Relaxed structures: AlN

In AlN, one Al atom in 27 was replaced by Mo or Ag. All runs used one cell of 54 atoms, in which the atoms and the lattice relaxed.

AlN (Fm-3m), relaxed in GAM (VASP):
{"group": "Fm-3m", "cell": {"a": 4.061}, "sites": [["Al", "4a", 0, 0, 0], ["N", "4b", 0, 0, 0.5]]}

AlN (Fm-3m), relaxed in r2SCAN+D3(BJ)-ATM (our DFT code):
{"group": "Fm-3m", "cell": {"a": 4.028}, "sites": [["Al", "4a", 0, 0, 0], ["N", "4b", 0, 0, 0.5]]}

Mo substituting for Al in AlN (Fm-3m), 1 in 27, spin-polarized, relaxed in HSE06 (our DFT code):
{"group": "Fm-3m", "cell": {"a": 12.153}, "sites": [["Al", "24e", 0, 0, 0.3339], ["Al", "32f", 0.1666, 0.1666, 0.3334], ["Al", "48h", 0, 0.1677, 0.1677], ["Mo", "4a", 0, 0, 0], ["N", "4b", 0, 0, 0.5], ["N", "24e", 0, 0, 0.1739], ["N", "32f", 0.1666, 0.1666, 0.1666], ["N", "48i", 0, 0.1667, 0.3333]]}

Mo substituting for Al in AlN (Fm-3m), 1 in 27, spin-polarized, relaxed in PBEsol (our DFT code):
{"group": "Fm-3m", "cell": {"a": 12.192}, "sites": [["Al", "24e", 0, 0, 0.334], ["Al", "32f", 0.1665, 0.1665, 0.3335], ["Al", "48h", 0, 0.1675, 0.1675], ["Mo", "4a", 0, 0, 0], ["N", "4b", 0, 0, 0.5], ["N", "24e", 0, 0, 0.1737], ["N", "32f", 0.1666, 0.1666, 0.1666], ["N", "48i", 0, 0.1667, 0.3333]]}

Mo substituting for Al in AlN (Fm-3m), 1 in 27, spin-polarized, relaxed in r2SCAN (our DFT code):
{"group": "Fm-3m", "cell": {"a": 12.178}, "sites": [["Al", "24e", 0, 0, 0.3339], ["Al", "32f", 0.1666, 0.1666, 0.3334], ["Al", "48h", 0, 0.1677, 0.1677], ["Mo", "4a", 0, 0, 0], ["N", "4b", 0, 0, 0.5], ["N", "24e", 0, 0, 0.1743], ["N", "32f", 0.1666, 0.1666, 0.1666], ["N", "48i", 0, 0.1667, 0.3333]]}

Mo substituting for Al in AlN (Fm-3m), 1 in 27, spin-polarized, relaxed in GAM (VASP):
{"group": "Fm-3m", "cell": {"a": 12.249}, "sites": [["Al", "24e", 0, 0, 0.334], ["Al", "32f", 0.1665, 0.1665, 0.3335], ["Al", "48h", 0, 0.1678, 0.1678], ["Mo", "4a", 0, 0, 0], ["N", "4b", 0, 0, 0.5], ["N", "24e", 0, 0, 0.1747], ["N", "32f", 0.1666, 0.1666, 0.1666], ["N", "48i", 0, 0.1667, 0.3333]]}

Mo substituting for Al in AlN (Fm-3m), 1 in 27, spin-polarized, relaxed in r2SCAN+D3(BJ)-ATM (our DFT code):
{"group": "Fm-3m", "cell": {"a": 12.149}, "sites": [["Al", "24e", 0, 0, 0.334], ["Al", "32f", 0.1666, 0.1666, 0.3334], ["Al", "48h", 0, 0.1677, 0.1677], ["Mo", "4a", 0, 0, 0], ["N", "4b", 0, 0, 0.5], ["N", "24e", 0, 0, 0.1743], ["N", "32f", 0.1666, 0.1666, 0.1666], ["N", "48i", 0, 0.1667, 0.3333]]}

Ag substituting for Al in AlN (Fm-3m), 1 in 27, spin-polarized, relaxed in HSE06 (our DFT code):
{"group": "Fm-3m", "cell": {"a": 12.162}, "sites": [["Ag", "4a", 0, 0, 0], ["Al", "24e", 0, 0, 0.3349], ["Al", "32f", 0.1666, 0.1666, 0.3334], ["Al", "48h", 0, 0.1674, 0.1674], ["N", "4b", 0, 0, 0.5], ["N", "24e", 0, 0, 0.1755], ["N", "32f", 0.1666, 0.1666, 0.1666], ["N", "48i", 0, 0.1666, 0.3334]]}

Ag substituting for Al in AlN (Fm-3m), 1 in 27, spin-polarized, relaxed in PBEsol (our DFT code):
{"group": "Fm-3m", "cell": {"a": 12.208}, "sites": [["Ag", "4a", 0, 0, 0], ["Al", "24e", 0, 0, 0.3351], ["Al", "32f", 0.1666, 0.1666, 0.3334], ["Al", "48h", 0, 0.1671, 0.1671], ["N", "4b", 0, 0, 0.5], ["N", "24e", 0, 0, 0.176], ["N", "32f", 0.1666, 0.1666, 0.1666], ["N", "48i", 0, 0.1666, 0.3334]]}

Ag substituting for Al in AlN (Fm-3m), 1 in 27, spin-polarized, relaxed in r2SCAN (our DFT code):
{"group": "Fm-3m", "cell": {"a": 12.189}, "sites": [["Ag", "4a", 0, 0, 0], ["Al", "24e", 0, 0, 0.3349], ["Al", "32f", 0.1666, 0.1666, 0.3334], ["Al", "48h", 0, 0.1674, 0.1674], ["N", "4b", 0, 0, 0.5], ["N", "24e", 0, 0, 0.1761], ["N", "32f", 0.1666, 0.1666, 0.1666], ["N", "48i", 0, 0.1666, 0.3334]]}

Ag substituting for Al in AlN (Fm-3m), 1 in 27, spin-polarized, relaxed in GAM (VASP):
{"group": "Fm-3m", "cell": {"a": 12.272}, "sites": [["Ag", "4a", 0, 0, 0], ["Al", "24e", 0, 0, 0.3353], ["Al", "32f", 0.1665, 0.1665, 0.3335], ["Al", "48h", 0, 0.1672, 0.1672], ["N", "4b", 0, 0, 0.5], ["N", "24e", 0, 0, 0.1777], ["N", "32f", 0.1666, 0.1666, 0.1666], ["N", "48i", 0, 0.1666, 0.3334]]}

Ag substituting for Al in AlN (Fm-3m), 1 in 27, spin-polarized, relaxed in r2SCAN+D3(BJ)-ATM (our DFT code):
{"group": "Fm-3m", "cell": {"a": 12.159}, "sites": [["Ag", "4a", 0, 0, 0], ["Al", "24e", 0, 0, 0.3349], ["Al", "32f", 0.1666, 0.1666, 0.3334], ["Al", "48h", 0, 0.1673, 0.1673], ["N", "4b", 0, 0, 0.5], ["N", "24e", 0, 0, 0.176], ["N", "32f", 0.1666, 0.1666, 0.1666], ["N", "48i", 0, 0.1666, 0.3334]]}
